Relaxed structures: YScPd4Sn2

In YScPd4Sn2, one Sn atom in 8 was replaced by Al, In or Sb. All runs used one cell of 32 atoms, in which the atoms and the lattice relaxed.

YScPd4Sn2 (R-3m), relaxed in HSE06:
{"group": "R-3m", "cell": {"a": 4.662, "c": 23.541}, "sites": [["Pd", "6c", 0, 0, 0.1262], ["Pd", "6c", 0, 0, 0.3849], ["Sc", "3b", 0, 0, 0.5], ["Sn", "6c", 0, 0, 0.2481], ["Y", "3a", 0, 0, 0]]}

YScPd4Sn2 (R-3m), relaxed in HISS:
{"group": "R-3m", "cell": {"a": 4.655, "c": 23.51}, "sites": [["Pd", "6c", 0, 0, 0.126], ["Pd", "6c", 0, 0, 0.3848], ["Sc", "3b", 0, 0, 0.5], ["Sn", "6c", 0, 0, 0.248], ["Y", "3a", 0, 0, 0]]}

Al substituting for Sn in YScPd4Sn2 (R-3m), 1 in 8, relaxed in r2SCAN:
{"group": "R3m", "cell": {"a": 9.256, "c": 23.738}, "sites": [["Al", "3a", 0, 0, 0.2396], ["Pd", "3a", 0, 0, 0.1305], ["Pd", "3a", 0, 0, 0.4014], ["Pd", "3a", 0, 0, 0.6331], ["Pd", "3a", 0, 0, 0.8715], ["Pd", "9b", 0.0054, 0.5027, 0.1303], ["Pd", "9b", 0.006, 0.503, 0.378], ["Pd", "9b", 0.0177, 0.5089, 0.8724], ["Pd", "9b", 0.1725, 0.345, 0.9388], ["Sc", "3a", 0, 0, 0.5111], ["Sc", "9b", 0.0033, 0.5016, 0.4955], ["Sn", "3a", 0, 0, 0.7518], ["Sn", "9b", 0.0055, 0.5027, 0.2504], ["Sn", "9b", 0.0063, 0.5031, 0.7523], ["Y", "3a", 0, 0, 0.9983], ["Y", "9b", 0.022, 0.511, 0.9999]]}

Al substituting for Sn in YScPd4Sn2 (R-3m), 1 in 8, relaxed in PBEsol:
{"group": "R3m", "cell": {"a": 9.194, "c": 23.462}, "sites": [["Al", "3a", 0, 0, 0.2408], ["Pd", "3a", 0, 0, 0.1301], ["Pd", "3a", 0, 0, 0.4001], ["Pd", "3a", 0, 0, 0.6329], ["Pd", "3a", 0, 0, 0.8718], ["Pd", "9b", 0.0056, 0.5028, 0.1297], ["Pd", "9b", 0.0058, 0.5029, 0.3774], ["Pd", "9b", 0.0173, 0.5087, 0.8728], ["Pd", "9b", 0.172, 0.344, 0.9403], ["Sc", "3a", 0, 0, 0.5106], ["Sc", "9b", 0.0032, 0.5016, 0.4958], ["Sn", "3a", 0, 0, 0.752], ["Sn", "9b", 0.0058, 0.5029, 0.2503], ["Sn", "9b", 0.0065, 0.5033, 0.7518], ["Y", "3a", 0, 0, 0.9982], ["Y", "9b", 0.0212, 0.5106, 0.9999]]}

Al substituting for Sn in YScPd4Sn2 (R-3m), 1 in 8, relaxed in HSE06:
{"group": "R3m", "cell": {"a": 9.281, "c": 23.588}, "sites": [["Al", "3a", 0, 0, 0.7596], ["Pd", "3a", 0, 0, 0.1281], ["Pd", "3a", 0, 0, 0.3704], ["Pd", "3a", 0, 0, 0.6022], ["Pd", "3a", 0, 0, 0.8699], ["Pd", "9b", 0.0105, 0.5052, 0.3916], ["Pd", "9b", 0.1678, 0.3357, 0.2054], ["Pd", "9b", 0.169, 0.338, 0.955], ["Pd", "9b", 0.1759, 0.3518, 0.4593], ["Sc", "3a", 0, 0, 0.4916], ["Sc", "9b", 0.1684, 0.3368, 0.8367], ["Sn", "3a", 0, 0, 0.2492], ["Sn", "9b", 0.1688, 0.3377, 0.0839], ["Sn", "9b", 0.1694, 0.3388, 0.5808], ["Y", "3a", 0, 0, 0.0015], ["Y", "9b", 0.1752, 0.3503, 0.3335]]}

Al substituting for Sn in YScPd4Sn2 (R-3m), 1 in 8, relaxed in HISS:
{"group": "R3m", "cell": {"a": 9.271, "c": 23.539}, "sites": [["Al", "3a", 0, 0, 0.2403], ["Pd", "3a", 0, 0, 0.1294], ["Pd", "3a", 0, 0, 0.3968], ["Pd", "3a", 0, 0, 0.6286], ["Pd", "3a", 0, 0, 0.8721], ["Pd", "9b", 0.0016, 0.5008, 0.1274], ["Pd", "9b", 0.0043, 0.5021, 0.3789], ["Pd", "9b", 0.018, 0.509, 0.8744], ["Pd", "9b", 0.1717, 0.3434, 0.9424], ["Sc", "3a", 0, 0, 0.5078], ["Sc", "9b", 0.0035, 0.5018, 0.4969], ["Sn", "3a", 0, 0, 0.7506], ["Sn", "9b", 0.0039, 0.5019, 0.2492], ["Sn", "9b", 0.0048, 0.5024, 0.7527], ["Y", "3a", 0, 0, 0.9986], ["Y", "9b", 0.0154, 0.5077, 0.9999]]}

In substituting for Sn in YScPd4Sn2 (R-3m), 1 in 8, relaxed in r2SCAN:
{"group": "R3m", "cell": {"a": 9.315, "c": 23.594}, "sites": [["In", "3a", 0, 0, 0.2483], ["Pd", "3a", 0, 0, 0.1277], ["Pd", "3a", 0, 0, 0.3702], ["Pd", "3a", 0, 0, 0.6029], ["Pd", "3a", 0, 0, 0.8724], ["Pd", "9b", 0.167, 0.334, 0.7234], ["Pd", "9b", 0.1673, 0.3346, 0.4618], ["Pd", "9b", 0.1674, 0.3347, 0.2045], ["Pd", "9b", 0.1681, 0.3361, 0.9531], ["Sc", "3a", 0, 0, 0.4925], ["Sc", "9b", 0.1682, 0.3363, 0.8361], ["Sn", "3a", 0, 0, 0.7547], ["Sn", "9b", 0.1686, 0.3372, 0.5814], ["Sn", "9b", 0.1689, 0.3378, 0.0836], ["Y", "3a", 0, 0, 0.001], ["Y", "9b", 0.1738, 0.3476, 0.3329]]}

In substituting for Sn in YScPd4Sn2 (R-3m), 1 in 8, relaxed in PBEsol:
{"group": "R3m", "cell": {"a": 9.273, "c": 23.184}, "sites": [["In", "3a", 0, 0, 0.249], ["Pd", "3a", 0, 0, 0.127], ["Pd", "3a", 0, 0, 0.381], ["Pd", "3a", 0, 0, 0.6155], ["Pd", "3a", 0, 0, 0.8718], ["Pd", "9b", 0, 0.5, 0.384], ["Pd", "9b", 0.0005, 0.5002, 0.8725], ["Pd", "9b", 0.0009, 0.5004, 0.6176], ["Pd", "9b", 0.1672, 0.3345, 0.4609], ["Sc", "3a", 0, 0, 0.4991], ["Sc", "9b", 0.1672, 0.3344, 0.8339], ["Sn", "3a", 0, 0, 0.7511], ["Sn", "9b", 0.1669, 0.3337, 0.5819], ["Sn", "9b", 0.167, 0.334, 0.0846], ["Y", "3a", 0, 0, 0.0001], ["Y", "9b", 0.1673, 0.3347, 0.3332]]}

In substituting for Sn in YScPd4Sn2 (R-3m), 1 in 8, relaxed in HSE06:
{"group": "R3m", "cell": {"a": 9.337, "c": 23.459}, "sites": [["In", "3a", 0, 0, 0.7514], ["Pd", "3a", 0, 0, 0.1271], ["Pd", "3a", 0, 0, 0.3879], ["Pd", "3a", 0, 0, 0.6206], ["Pd", "3a", 0, 0, 0.8743], ["Pd", "9b", 0.0006, 0.5003, 0.8733], ["Pd", "9b", 0.1667, 0.3334, 0.4599], ["Pd", "9b", 0.1667, 0.3334, 0.7159], ["Pd", "9b", 0.1667, 0.3334, 0.9476], ["Sc", "3a", 0, 0, 0.502], ["Sc", "9b", 0.0012, 0.5006, 0.4992], ["Sn", "3a", 0, 0, 0.2476], ["Sn", "9b", 0.0011, 0.5005, 0.2485], ["Sn", "9b", 0.0011, 0.5005, 0.752], ["Y", "3a", 0, 0, 0.9999], ["Y", "9b", 0.0044, 0.5022, 0.0001]]}

In substituting for Sn in YScPd4Sn2 (R-3m), 1 in 8, relaxed in HISS:
{"group": "R3m", "cell": {"a": 9.323, "c": 23.437}, "sites": [["In", "3a", 0, 0, 0.7529], ["Pd", "3a", 0, 0, 0.1272], ["Pd", "3a", 0, 0, 0.381], ["Pd", "3a", 0, 0, 0.6135], ["Pd", "3a", 0, 0, 0.8751], ["Pd", "9b", 0.0004, 0.5002, 0.8735], ["Pd", "9b", 0.1672, 0.3343, 0.4594], ["Pd", "9b", 0.1672, 0.3344, 0.9499], ["Pd", "9b", 0.1672, 0.3344, 0.7183], ["Sc", "3a", 0, 0, 0.4984], ["Sc", "9b", 0.1671, 0.3342, 0.8337], ["Sn", "3a", 0, 0, 0.2488], ["Sn", "9b", 0.1671, 0.3341, 0.5812], ["Sn", "9b", 0.1671, 0.3343, 0.0851], ["Y", "3a", 0, 0, 0.0005], ["Y", "9b", 0.168, 0.336, 0.3332]]}

Sb substituting for Sn in YScPd4Sn2 (R-3m), 1 in 8, relaxed in r2SCAN:
{"group": "R3m", "cell": {"a": 9.316, "c": 23.625}, "sites": [["Pd", "3a", 0, 0, 0.1276], ["Pd", "3a", 0, 0, 0.3688], ["Pd", "3a", 0, 0, 0.6005], ["Pd", "3a", 0, 0, 0.8725], ["Pd", "9b", 0.0031, 0.5016, 0.1296], ["Pd", "9b", 0.1682, 0.3364, 0.2044], ["Pd", "9b", 0.1685, 0.337, 0.7234], ["Pd", "9b", 0.1694, 0.3389, 0.9528], ["Sb", "3a", 0, 0, 0.7552], ["Sc", "3a", 0, 0, 0.4915], ["Sc", "9b", 0.1683, 0.3365, 0.8361], ["Sn", "3a", 0, 0, 0.2476], ["Sn", "9b", 0.1688, 0.3376, 0.5823], ["Sn", "9b", 0.1695, 0.339, 0.0832], ["Y", "3a", 0, 0, 0.001], ["Y", "9b", 0.175, 0.35, 0.3333]]}

Sb substituting for Sn in YScPd4Sn2 (R-3m), 1 in 8, relaxed in PBEsol:
{"group": "R3m", "cell": {"a": 9.249, "c": 23.376}, "sites": [["Pd", "3a", 0, 0, 0.127], ["Pd", "3a", 0, 0, 0.3674], ["Pd", "3a", 0, 0, 0.6007], ["Pd", "3a", 0, 0, 0.8725], ["Pd", "9b", 0.0002, 0.5001, 0.1296], ["Pd", "9b", 0.1687, 0.3373, 0.7224], ["Pd", "9b", 0.1692, 0.3383, 0.2044], ["Pd", "9b", 0.1699, 0.3398, 0.9542], ["Sb", "3a", 0, 0, 0.755], ["Sc", "3a", 0, 0, 0.4908], ["Sc", "9b", 0.1684, 0.3369, 0.8363], ["Sn", "3a", 0, 0, 0.247], ["Sn", "9b", 0.1691, 0.3383, 0.583], ["Sn", "9b", 0.17, 0.34, 0.083], ["Y", "3a", 0, 0, 0.001], ["Y", "9b", 0.1754, 0.3509, 0.3334]]}

Sb substituting for Sn in YScPd4Sn2 (R-3m), 1 in 8, relaxed in HSE06:
{"group": "R3m", "cell": {"a": 9.333, "c": 23.502}, "sites": [["Pd", "3a", 0, 0, 0.1269], ["Pd", "3a", 0, 0, 0.373], ["Pd", "3a", 0, 0, 0.6045], ["Pd", "3a", 0, 0, 0.8729], ["Pd", "9b", 0.0038, 0.5019, 0.1281], ["Pd", "9b", 0.1675, 0.335, 0.206], ["Pd", "9b", 0.1682, 0.3364, 0.9525], ["Pd", "9b", 0.1682, 0.3364, 0.7204], ["Sb", "3a", 0, 0, 0.7544], ["Sc", "3a", 0, 0, 0.4942], ["Sc", "9b", 0.168, 0.3361, 0.8352], ["Sn", "3a", 0, 0, 0.2486], ["Sn", "9b", 0.1682, 0.3364, 0.5821], ["Sn", "9b", 0.1684, 0.3367, 0.0839], ["Y", "3a", 0, 0, 0.0007], ["Y", "9b", 0.1726, 0.3451, 0.3334]]}

Sb substituting for Sn in YScPd4Sn2 (R-3m), 1 in 8, relaxed in HISS:
{"group": "R3m", "cell": {"a": 9.325, "c": 23.427}, "sites": [["Pd", "3a", 0, 0, 0.1269], ["Pd", "3a", 0, 0, 0.3745], ["Pd", "3a", 0, 0, 0.6058], ["Pd", "3a", 0, 0, 0.8729], ["Pd", "9b", 0.0043, 0.5022, 0.1278], ["Pd", "9b", 0.1673, 0.3345, 0.2063], ["Pd", "9b", 0.1678, 0.3357, 0.9523], ["Pd", "9b", 0.1682, 0.3364, 0.7196], ["Sb", "3a", 0, 0, 0.7539], ["Sc", "3a", 0, 0, 0.495], ["Sc", "9b", 0.1678, 0.3357, 0.8349], ["Sn", "3a", 0, 0, 0.2488], ["Sn", "9b", 0.1679, 0.3358, 0.0843], ["Sn", "9b", 0.1679, 0.3359, 0.582], ["Y", "3a", 0, 0, 0.0005], ["Y", "9b", 0.1717, 0.3433, 0.3334]]}
